Relaxed structures: Ni7AuIn4

Shear strain was applied to Ni7AuIn4 between [100] and [010]. The strain is the decrease of the right angle between them, in hundredths of a radian. Indices refer to the conventional cell of the ordered crystal (P2/m). On the hexagonal axes of the simpler crystal in which Ni and Au aren't told apart, [010] is of the type <11-20> and [100] is of the type <0001>. Only the atoms relaxed in the strained cells.

Ni7AuIn4 (P2/m), unstable to distortion according to a learned potential, relaxed in PBEsol:
{"group": "P2/m", "cell": {"a": 5.264, "b": 4.217, "c": 7.492, "beta": 91.87}, "sites": [["Au", "1a", 0, 0, 0], ["In", "2m", 0.3182, 0, 0.6614], ["In", "2n", 0.3056, 0.5, 0.1707], ["Ni", "1d", 0.5, 0, 0], ["Ni", "1f", 0, 0.5, 0.5], ["Ni", "1h", 0.5, 0.5, 0.5], ["Ni", "2m", 0.1655, 0, 0.3411], ["Ni", "2n", 0.1895, 0.5, 0.8244]]}

Ni7AuIn4 (P2/m), +1.5% shear strain between [100] and [010], relaxed in r2SCAN:
{"group": "P-1", "cell": {"a": 4.242, "b": 5.288, "c": 7.511, "alpha": 88.39, "beta": 89.97, "gamma": 89.14}, "sites": [["Au", "1a", 0, 0, 0], ["In", "2i", 0.0021, 0.3186, 0.3385], ["In", "2i", 0.4999, 0.6946, 0.1711], ["Ni", "1c", 0, 0.5, 0], ["Ni", "1f", 0.5, 0, 0.5], ["Ni", "1h", 0.5, 0.5, 0.5], ["Ni", "2i", 0.0015, 0.1649, 0.6582], ["Ni", "2i", 0.4972, 0.8099, 0.8238]]}

Ni7AuIn4 (P2/m), +1.5% shear strain between [100] and [010], relaxed in PBEsol:
{"group": "P-1", "cell": {"a": 4.216, "b": 5.265, "c": 7.495, "alpha": 88.08, "beta": 89.97, "gamma": 89.14}, "sites": [["Au", "1a", 0, 0, 0], ["In", "2i", 0.002, 0.3182, 0.3387], ["In", "2i", 0.4999, 0.6945, 0.1707], ["Ni", "1c", 0, 0.5, 0], ["Ni", "1f", 0.5, 0, 0.5], ["Ni", "1h", 0.5, 0.5, 0.5], ["Ni", "2i", 0.0015, 0.1655, 0.6589], ["Ni", "2i", 0.4973, 0.8104, 0.8243]]}

Ni7AuIn4 (P2/m), +3% shear strain between [100] and [010], relaxed in r2SCAN:
{"group": "P-1", "cell": {"a": 4.242, "b": 5.288, "c": 7.511, "alpha": 88.39, "beta": 89.95, "gamma": 88.28}, "sites": [["Au", "1a", 0, 0, 0], ["In", "2i", 0.0041, 0.3188, 0.3386], ["In", "2i", 0.4999, 0.6949, 0.1711], ["Ni", "1c", 0, 0.5, 0], ["Ni", "1f", 0.5, 0, 0.5], ["Ni", "1h", 0.5, 0.5, 0.5], ["Ni", "2i", 0.0029, 0.1647, 0.6582], ["Ni", "2i", 0.4944, 0.8095, 0.8235]]}

Ni7AuIn4 (P2/m), +3% shear strain between [100] and [010], relaxed in PBEsol:
{"group": "P-1", "cell": {"a": 4.216, "b": 5.265, "c": 7.495, "alpha": 88.08, "beta": 89.94, "gamma": 88.28}, "sites": [["Au", "1a", 0, 0, 0], ["In", "2i", 0.004, 0.3184, 0.3387], ["In", "2i", 0.4999, 0.6948, 0.1707], ["Ni", "1c", 0, 0.5, 0], ["Ni", "1f", 0.5, 0, 0.5], ["Ni", "1h", 0.5, 0.5, 0.5], ["Ni", "2i", 0.0029, 0.1652, 0.6589], ["Ni", "2i", 0.4946, 0.81, 0.8241]]}

Ni7AuIn4 (P2/m), +4.5% shear strain between [100] and [010], relaxed in r2SCAN (doubtful):
{"group": "P-1", "cell": {"a": 4.243, "b": 5.289, "c": 7.511, "alpha": 88.39, "beta": 89.92, "gamma": 87.42}, "sites": [["Au", "1a", 0, 0, 0], ["In", "2i", 0.0062, 0.319, 0.3386], ["In", "2i", 0.5, 0.6955, 0.1711], ["Ni", "1c", 0, 0.5, 0], ["Ni", "1f", 0.5, 0, 0.5], ["Ni", "1h", 0.5, 0.5, 0.5], ["Ni", "2i", 0.0041, 0.1643, 0.6582], ["Ni", "2i", 0.4916, 0.8089, 0.8231]]}

Ni7AuIn4 (P2/m), +4.5% shear strain between [100] and [010], relaxed in PBEsol:
{"group": "P-1", "cell": {"a": 4.217, "b": 5.266, "c": 7.495, "alpha": 88.08, "beta": 89.91, "gamma": 87.42}, "sites": [["Au", "1a", 0, 0, 0], ["In", "2i", 0.006, 0.3187, 0.3388], ["In", "2i", 0.5, 0.3046, 0.8293], ["Ni", "1c", 0, 0.5, 0], ["Ni", "1f", 0.5, 0, 0.5], ["Ni", "1h", 0.5, 0.5, 0.5], ["Ni", "2i", 0.0042, 0.1648, 0.6588], ["Ni", "2i", 0.4919, 0.8094, 0.8237]]}
